Relaxed structures: Sr2Rh2GeSi

In Sr2Rh2GeSi, one Sr atom in 8 (next to 4 Rh and 4 Si) was replaced by K, Ca or Eu. All runs used one cell of 24 atoms, in which the atoms and the lattice relaxed.

Sr2Rh2GeSi (P4mm), relaxed in PBEsol (our DFT code):
{"group": "P4mm", "cell": {"a": 4.094, "c": 8.447}, "sites": [["Ge", "1a", 0, 0, 0.5338], ["Rh", "2c", 0, 0.5, 0.6961], ["Si", "1b", 0.5, 0.5, 0.8367], ["Sr", "1a", 0, 0, 0.0026], ["Sr", "1b", 0.5, 0.5, 0.3804]]}

Sr2Rh2GeSi (P4mm), relaxed in r2SCAN-L (VASP):
{"group": "P4mm", "cell": {"a": 4.13, "c": 8.713}, "sites": [["Ge", "1a", 0, 0, 0.5372], ["Rh", "2c", 0, 0.5, 0.6965], ["Si", "1b", 0.5, 0.5, 0.8331], ["Sr", "1a", 0, 0, 0.9991], ["Sr", "1b", 0.5, 0.5, 0.3834]]}

Sr2Rh2GeSi (P4mm), relaxed in HSE06 (our DFT code):
{"group": "P4mm", "cell": {"a": 4.107, "c": 8.795}, "sites": [["Ge", "1a", 0, 0, 0.5437], ["Rh", "2c", 0, 0.5, 0.6965], ["Si", "1b", 0.5, 0.5, 0.8271], ["Sr", "1a", 0, 0, 0.9968], ["Sr", "1b", 0.5, 0.5, 0.3853]]}

Sr2Rh2GeSi (P4mm), relaxed in HISS (our DFT code):
{"group": "P4mm", "cell": {"a": 4.099, "c": 8.839}, "sites": [["Ge", "1a", 0, 0, 0.5464], ["Rh", "2c", 0, 0.5, 0.6965], ["Si", "1b", 0.5, 0.5, 0.8241], ["Sr", "1a", 0, 0, 0.9949], ["Sr", "1b", 0.5, 0.5, 0.3874]]}

K substituting for Sr (next to 4 Rh and 4 Si) in Sr2Rh2GeSi (P4mm), 1 in 8, relaxed in PBEsol (our DFT code):
{"group": "I4mm", "cell": {"a": 8.197, "c": 17.102}, "sites": [["Ge", "2a", 0, 0, 0.2344], ["Ge", "2a", 0, 0, 0.7306], ["Ge", "4b", 0, 0.5, 0.2322], ["K", "2a", 0, 0, 0.4856], ["Rh", "8d", 0, 0.2494, 0.1533], ["Rh", "8d", 0, 0.2502, 0.6522], ["Si", "8c", 0.2495, 0.2495, 0.0839], ["Sr", "2a", 0, 0, 0.0016], ["Sr", "4b", 0, 0.5, 0.0018], ["Sr", "8c", 0.2484, 0.2484, 0.8077]]}

K substituting for Sr (next to 4 Rh and 4 Si) in Sr2Rh2GeSi (P4mm), 1 in 8, relaxed in r2SCAN (VASP):
{"group": "I4mm", "cell": {"a": 8.242, "c": 17.841}, "sites": [["Ge", "2a", 0, 0, 0.2316], ["Ge", "2a", 0, 0, 0.7261], ["Ge", "4b", 0, 0.5, 0.2282], ["K", "2a", 0, 0, 0.4893], ["Rh", "8d", 0, 0.249, 0.1536], ["Rh", "8d", 0, 0.2504, 0.6519], ["Si", "8c", 0.2489, 0.2489, 0.0876], ["Sr", "2a", 0, 0, 0.0037], ["Sr", "4b", 0, 0.5, 0.0045], ["Sr", "8c", 0.2477, 0.2477, 0.805]]}

K substituting for Sr (next to 4 Rh and 4 Si) in Sr2Rh2GeSi (P4mm), 1 in 8, relaxed in HSE06 (our DFT code):
{"group": "I4mm", "cell": {"a": 8.224, "c": 17.782}, "sites": [["Ge", "2a", 0, 0, 0.2306], ["Ge", "2a", 0, 0, 0.725], ["Ge", "4b", 0, 0.5, 0.2276], ["K", "2a", 0, 0, 0.4886], ["Rh", "8d", 0, 0.2492, 0.1534], ["Rh", "8d", 0, 0.2506, 0.6517], ["Si", "8c", 0.2489, 0.2489, 0.0886], ["Sr", "2a", 0, 0, 0.0039], ["Sr", "4b", 0, 0.5, 0.0043], ["Sr", "8c", 0.2478, 0.2478, 0.8054]]}

K substituting for Sr (next to 4 Rh and 4 Si) in Sr2Rh2GeSi (P4mm), 1 in 8, relaxed in HISS (our DFT code):
{"group": "I4mm", "cell": {"a": 8.21, "c": 17.922}, "sites": [["Ge", "2a", 0, 0, 0.2291], ["Ge", "2a", 0, 0, 0.7233], ["Ge", "4b", 0, 0.5, 0.2261], ["K", "2a", 0, 0, 0.4898], ["Rh", "8d", 0, 0.2492, 0.1535], ["Rh", "8d", 0, 0.2507, 0.6517], ["Si", "8c", 0.2489, 0.2489, 0.0903], ["Sr", "2a", 0, 0, 0.0054], ["Sr", "4b", 0, 0.5, 0.0057], ["Sr", "8c", 0.2478, 0.2478, 0.8037]]}

Ca substituting for Sr (next to 4 Rh and 4 Si) in Sr2Rh2GeSi (P4mm), 1 in 8, relaxed in PBEsol (our DFT code):
{"group": "I4mm", "cell": {"a": 8.184, "c": 16.538}, "sites": [["Ca", "2a", 0, 0, 0.5089], ["Ge", "2a", 0, 0, 0.232], ["Ge", "2a", 0, 0, 0.7363], ["Ge", "4b", 0, 0.5, 0.2345], ["Rh", "8d", 0, 0.2492, 0.6518], ["Rh", "8d", 0, 0.251, 0.1505], ["Si", "8c", 0.249, 0.249, 0.5788], ["Sr", "2a", 0, 0, 0.9959], ["Sr", "4b", 0, 0.5, 0.4961], ["Sr", "8c", 0.2477, 0.2477, 0.3123]]}

Ca substituting for Sr (next to 4 Rh and 4 Si) in Sr2Rh2GeSi (P4mm), 1 in 8, relaxed in r2SCAN (VASP):
{"group": "I4mm", "cell": {"a": 8.223, "c": 17.389}, "sites": [["Ca", "2a", 0, 0, 0.5121], ["Ge", "2a", 0, 0, 0.2279], ["Ge", "2a", 0, 0, 0.7313], ["Ge", "4b", 0, 0.5, 0.2298], ["Rh", "8d", 0, 0.2493, 0.6518], ["Rh", "8d", 0, 0.2508, 0.1507], ["Si", "8c", 0.2491, 0.2491, 0.5834], ["Sr", "2a", 0, 0, 0.9996], ["Sr", "4b", 0, 0.5, 0.4995], ["Sr", "8c", 0.2481, 0.2481, 0.3088]]}

Ca substituting for Sr (next to 4 Rh and 4 Si) in Sr2Rh2GeSi (P4mm), 1 in 8, relaxed in HSE06 (our DFT code):
{"group": "I4mm", "cell": {"a": 8.205, "c": 17.292}, "sites": [["Ca", "2a", 0, 0, 0.5115], ["Ge", "2a", 0, 0, 0.2275], ["Ge", "2a", 0, 0, 0.7306], ["Ge", "4b", 0, 0.5, 0.2291], ["Rh", "8d", 0, 0.2493, 0.6515], ["Rh", "8d", 0, 0.2506, 0.1506], ["Si", "8c", 0.2492, 0.2492, 0.5842], ["Sr", "2a", 0, 0, 0.9992], ["Sr", "4b", 0, 0.5, 0.4994], ["Sr", "8c", 0.2481, 0.2481, 0.3094]]}

Ca substituting for Sr (next to 4 Rh and 4 Si) in Sr2Rh2GeSi (P4mm), 1 in 8, relaxed in HISS (our DFT code):
{"group": "I4mm", "cell": {"a": 8.193, "c": 17.373}, "sites": [["Ca", "2a", 0, 0, 0.5124], ["Ge", "2a", 0, 0, 0.2264], ["Ge", "2a", 0, 0, 0.7292], ["Ge", "4b", 0, 0.5, 0.2277], ["Rh", "8d", 0, 0.2493, 0.6515], ["Rh", "8d", 0, 0.2505, 0.1507], ["Si", "8c", 0.2494, 0.2494, 0.5857], ["Sr", "2a", 0, 0, 0.0001], ["Sr", "4b", 0, 0.5, 0.0004], ["Sr", "8c", 0.2482, 0.2482, 0.3082]]}

Eu substituting for Sr (next to 4 Rh and 4 Si) in Sr2Rh2GeSi (P4mm), 1 in 8, spin-polarized, relaxed in PBEsol (our DFT code):
{"group": "I4mm", "cell": {"a": 8.187, "c": 16.568}, "sites": [["Eu", "2a", 0, 0, 0.5044], ["Ge", "2a", 0, 0, 0.2327], ["Ge", "2a", 0, 0, 0.7355], ["Ge", "4b", 0, 0.5, 0.2351], ["Rh", "8d", 0, 0.25, 0.652], ["Rh", "8d", 0, 0.2508, 0.1508], ["Si", "8c", 0.2487, 0.2487, 0.5792], ["Sr", "2a", 0, 0, 0.9972], ["Sr", "4b", 0, 0.5, 0.4962], ["Sr", "8c", 0.2484, 0.2484, 0.3119]]}

Eu substituting for Sr (next to 4 Rh and 4 Si) in Sr2Rh2GeSi (P4mm), 1 in 8, spin-polarized, relaxed in r2SCAN (VASP):
{"group": "I4mm", "cell": {"a": 8.229, "c": 17.427}, "sites": [["Eu", "2a", 0, 0, 0.5068], ["Ge", "2a", 0, 0, 0.2277], ["Ge", "2a", 0, 0, 0.7302], ["Ge", "4b", 0, 0.5, 0.2306], ["Rh", "8d", 0, 0.2503, 0.6521], ["Rh", "8d", 0, 0.2511, 0.151], ["Si", "8c", 0.2489, 0.2489, 0.584], ["Sr", "2a", 0, 0, 0.0011], ["Sr", "4b", 0, 0.5, 0.4992], ["Sr", "8c", 0.2487, 0.2487, 0.3086]]}

Eu substituting for Sr (next to 4 Rh and 4 Si) in Sr2Rh2GeSi (P4mm), 1 in 8, spin-polarized, relaxed in HSE06 (our DFT code):
{"group": "I4mm", "cell": {"a": 8.21, "c": 17.507}, "sites": [["Eu", "2a", 0, 0, 0.5037], ["Ge", "2a", 0, 0, 0.2279], ["Ge", "2a", 0, 0, 0.7286], ["Ge", "4b", 0, 0.5, 0.2287], ["Rh", "8d", 0, 0.2501, 0.6519], ["Rh", "8d", 0, 0.2503, 0.1514], ["Si", "8c", 0.2495, 0.2495, 0.5858], ["Sr", "2a", 0, 0, 0.0012], ["Sr", "4b", 0, 0.5, 0.0006], ["Sr", "8c", 0.2498, 0.2498, 0.308]]}

Eu substituting for Sr (next to 4 Rh and 4 Si) in Sr2Rh2GeSi (P4mm), 1 in 8, spin-polarized, relaxed in HISS (our DFT code):
{"group": "I4mm", "cell": {"a": 8.195, "c": 17.591}, "sites": [["Eu", "2a", 0, 0, 0.5043], ["Ge", "2a", 0, 0, 0.2267], ["Ge", "2a", 0, 0, 0.7273], ["Ge", "4b", 0, 0.5, 0.2273], ["Rh", "8d", 0, 0.2501, 0.6519], ["Rh", "8d", 0, 0.2502, 0.1515], ["Si", "8c", 0.2495, 0.2495, 0.5872], ["Sr", "2a", 0, 0, 0.0024], ["Sr", "4b", 0, 0.5, 0.0019], ["Sr", "8c", 0.2497, 0.2497, 0.3067]]}
